Relaxed structures: SbAlO3

In SbAlO3, a fraction x of the Al atoms was replaced by Sc. Every composition used one cell of 10 atoms with 2 of these sites, and the atoms and the lattice relaxed.

SbAlO3 (R3m), relaxed in LDA (CP2K):
{"group": "R3m", "cell": {"a": 5.322, "c": 6.681}, "sites": [["Al", "3a", 0, 0, 0.4438], ["O", "9b", 0.0157, 0.5079, 0.9105], ["Sb", "3a", 0, 0, 0.0175]]}

Sb2ScAlO6 (R3m), relaxed in LDA (CP2K):
{"group": "R3m", "cell": {"a": 5.525, "c": 14.06}, "sites": [["Al", "3a", 0, 0, 0.2192], ["O", "9b", 0.171, 0.342, 0.2818], ["O", "9b", 0.1828, 0.3655, 0.7901], ["Sb", "3a", 0, 0, 0.0169], ["Sb", "3a", 0, 0, 0.5169], ["Sc", "3a", 0, 0, 0.7243]]}

SbScO3 (R3m), relaxed in LDA (CP2K):
{"group": "R3m", "cell": {"a": 5.768, "c": 7.302}, "sites": [["O", "9b", 0.0285, 0.5143, 0.8992], ["Sb", "3a", 0, 0, 0.0466], ["Sc", "3a", 0, 0, 0.4486]]}
